Relaxed structures: Fe2SSe

A uniaxial stress strained a sheet of Fe2SSe along a shortest lattice vector. Positive strain is tensile. The atoms and the rest of the lattice relaxed, so that the only stress is the imposed one.

A sheet of Fe2SSe, relaxed in PBEsol (GPAW) (doubtful):
8
Lattice="0 -7.1764 0 3.6151 0 0 0 0 15.828" pbc="T T F"
Se 2.711 -4.476 6.516
S 2.711 -0.903 6.726
Fe 2.711 -6.295 7.919
Fe 0.904 -4.503 7.907
Fe 2.711 -2.674 7.921
Fe 0.904 -0.882 7.909
S 0.904 -6.273 9.102
Se 0.904 -2.701 9.312

A sheet of Fe2SSe, -1.5% uniaxial strain along a shortest lattice vector, relaxed in PBEsol (GPAW) (doubtful):
8
Lattice="0 -7.2641 0 3.5606 0 0 0 0 15.828" pbc="T T F"
Se 2.67 -4.528 6.513
S 2.67 -0.916 6.723
Fe 2.67 -6.372 7.89
Fe 0.89 -4.558 7.93
Fe 2.67 -2.706 7.898
Fe 0.89 -0.892 7.938
S 0.89 -6.348 9.105
Se 0.89 -2.736 9.315

A sheet of Fe2SSe, +1.5% uniaxial strain along a shortest lattice vector, relaxed in PBEsol (GPAW) (doubtful):
8
Lattice="0 -7.1246 0 3.669 0 0 0 0 15.828" pbc="T T F"
Se 2.752 -4.445 6.524
S 2.752 -0.895 6.733
Fe 2.752 -6.249 7.937
Fe 0.917 -4.47 7.893
Fe 2.752 -2.655 7.935
Fe 0.917 -0.876 7.891
S 0.917 -6.229 9.095
Se 0.917 -2.68 9.304

A sheet of Fe2SSe, +3% uniaxial strain along a shortest lattice vector, relaxed in PBEsol (GPAW) (doubtful):
8
Lattice="0 -7.0726 0 3.7232 0 0 0 0 15.828" pbc="T T F"
Se 2.792 -4.414 6.531
S 2.792 -0.887 6.739
Fe 0.931 -4.437 7.879
Fe 2.792 -2.635 7.949
Fe 0.931 -0.869 7.873
Fe 2.792 -6.203 7.955
S 0.931 -6.185 9.089
Se 0.931 -2.658 9.297

A sheet of Fe2SSe, +3% uniaxial strain along a shortest lattice vector, other dimensions held, relaxed in PBEsol (GPAW):
8
Lattice="0 -7.1762 0 3.7232 0 0 0 0 15.828" pbc="T T F"
Se 2.792 -4.478 6.545
S 2.792 -0.9 6.75
Fe 2.792 -6.296 7.944
Fe 0.931 -4.505 7.89
Fe 2.792 -2.671 7.938
Fe 0.931 -0.88 7.884
S 0.931 -6.276 9.078
Se 0.931 -2.698 9.283
